Relaxed structures: CuAgIn2S4

In CuAgIn2S4, every Cu atom was replaced by Li or Au. Each began in the structure of CuAgIn2S4, and the atoms and the lattice relaxed within its symmetry.

CuAgIn2S4 (I-4), relaxed in WC (GPAW):
{"group": "I-4", "cell": {"a": 5.621, "c": 11.295}, "sites": [["Ag", "2c", 0, 0.5, 0.25], ["Cu", "2a", 0, 0, 0], ["In", "2b", 0, 0, 0.5], ["In", "2d", 0, 0.5, 0.75], ["S", "8g", 0.2332, 0.2367, 0.8825]]}

CuAgIn2S4 (I-4), relaxed in GAM (VASP):
{"group": "I-4", "cell": {"a": 5.835, "c": 11.514}, "sites": [["Ag", "2c", 0, 0.5, 0.25], ["Cu", "2a", 0, 0, 0], ["In", "2b", 0, 0, 0.5], ["In", "2d", 0, 0.5, 0.75], ["S", "8g", 0.2328, 0.2527, 0.8829]]}

CuAgIn2S4 (I-4), relaxed in r2SCAN+SOC (our DFT code):
{"group": "I-4", "cell": {"a": 5.67, "c": 11.353}, "sites": [["Ag", "2c", 0, 0.5, 0.25], ["Cu", "2a", 0, 0, 0], ["In", "2b", 0, 0, 0.5], ["In", "2d", 0, 0.5, 0.75], ["S", "8g", 0.2319, 0.2412, 0.8832]]}

CuAgIn2S4 (I-4), relaxed in revPBE0 (VASP):
{"group": "I-4", "cell": {"a": 5.743, "c": 11.389}, "sites": [["Ag", "2c", 0, 0.5, 0.25], ["Cu", "2a", 0, 0, 0], ["In", "2b", 0, 0, 0.5], ["In", "2d", 0, 0.5, 0.75], ["S", "8g", 0.2342, 0.249, 0.8823]]}

CuAgIn2S4 (I-4), relaxed in LDA (SIESTA):
{"group": "I-4", "cell": {"a": 5.569, "c": 11.259}, "sites": [["Ag", "2c", 0, 0.5, 0.25], ["Cu", "2a", 0, 0, 0], ["In", "2b", 0, 0, 0.5], ["In", "2d", 0, 0.5, 0.75], ["S", "8g", 0.2326, 0.7668, 0.1175]]}

LiAgIn2S4 (I-4), relaxed in HSE06 (our DFT code):
{"group": "I-4", "cell": {"a": 5.819, "c": 11.262}, "sites": [["Ag", "2c", 0, 0.5, 0.25], ["In", "2b", 0, 0, 0.5], ["In", "2d", 0, 0.5, 0.75], ["Li", "2a", 0, 0, 0], ["S", "8g", 0.2412, 0.2564, 0.8794]]}

LiAgIn2S4 (I-4), relaxed in WC (GPAW):
{"group": "I-4", "cell": {"a": 5.759, "c": 11.203}, "sites": [["Ag", "2c", 0, 0.5, 0.25], ["In", "2b", 0, 0, 0.5], ["In", "2d", 0, 0.5, 0.75], ["Li", "2a", 0, 0, 0], ["S", "8g", 0.244, 0.2506, 0.878]]}

LiAgIn2S4 (I-4), relaxed in GAM (VASP):
{"group": "I-4", "cell": {"a": 5.938, "c": 11.399}, "sites": [["Ag", "2c", 0, 0.5, 0.25], ["In", "2b", 0, 0, 0.5], ["In", "2d", 0, 0.5, 0.75], ["Li", "2a", 0, 0, 0], ["S", "8g", 0.2373, 0.7399, 0.6199]]}

AgAuIn2S4 (I-4), unstable to distortion according to a learned potential, relaxed in PBEsol (our DFT code):
{"group": "I-4", "cell": {"a": 5.771, "c": 11.392}, "sites": [["Ag", "2c", 0, 0.5, 0.25], ["Au", "2a", 0, 0, 0], ["In", "2b", 0, 0, 0.5], ["In", "2d", 0, 0.5, 0.75], ["S", "8g", 0.2481, 0.2508, 0.8759]]}

AgAuIn2S4 (I-4), unstable to distortion according to a learned potential, relaxed in r2SCAN (our DFT code):
{"group": "I-4", "cell": {"a": 5.85, "c": 11.398}, "sites": [["Ag", "2c", 0, 0.5, 0.25], ["Au", "2a", 0, 0, 0], ["In", "2b", 0, 0, 0.5], ["In", "2d", 0, 0.5, 0.75], ["S", "8g", 0.2423, 0.7476, 0.6238]]}

AgAuIn2S4 (I-4), unstable to distortion according to a learned potential, relaxed in WC (GPAW):
{"group": "I-4", "cell": {"a": 5.785, "c": 11.387}, "sites": [["Ag", "2c", 0, 0.5, 0.25], ["Au", "2a", 0, 0, 0], ["In", "2b", 0, 0, 0.5], ["In", "2d", 0, 0.5, 0.75], ["S", "8g", 0.2475, 0.7491, 0.6245]]}

AgAuIn2S4 (I-4), unstable to distortion according to a learned potential, relaxed in GAM (VASP):
{"group": "I-4", "cell": {"a": 6.016, "c": 11.55}, "sites": [["Ag", "2c", 0, 0.5, 0.25], ["Au", "2a", 0, 0, 0], ["In", "2b", 0, 0, 0.5], ["In", "2d", 0, 0.5, 0.75], ["S", "8g", 0.2313, 0.7471, 0.6235]]}

AgAuIn2S4 (I-4), unstable to distortion according to a learned potential, relaxed in r2SCAN+SOC (our DFT code):
{"group": "I-4", "cell": {"a": 5.837, "c": 11.405}, "sites": [["Ag", "2c", 0, 0.5, 0.25], ["Au", "2a", 0, 0, 0], ["In", "2b", 0, 0, 0.5], ["In", "2d", 0, 0.5, 0.75], ["S", "8g", 0.2433, 0.7469, 0.6235]]}

AgAuIn2S4 (I-4), unstable to distortion according to a learned potential, relaxed in revPBE0 (VASP):
{"group": "I-4", "cell": {"a": 5.902, "c": 11.449}, "sites": [["Ag", "2c", 0, 0.5, 0.25], ["Au", "2a", 0, 0, 0], ["In", "2b", 0, 0, 0.5], ["In", "2d", 0, 0.5, 0.75], ["S", "8g", 0.2372, 0.7469, 0.6235]]}

AgAuIn2S4 (I-4), unstable to distortion according to a learned potential, relaxed in LDA (SIESTA):
{"group": "I-4", "cell": {"a": 5.739, "c": 11.331}, "sites": [["Ag", "2c", 0, 0.5, 0.25], ["Au", "2a", 0, 0, 0], ["In", "2b", 0, 0, 0.5], ["In", "2d", 0, 0.5, 0.75], ["S", "8g", 0.249, 0.7502, 0.1249]]}
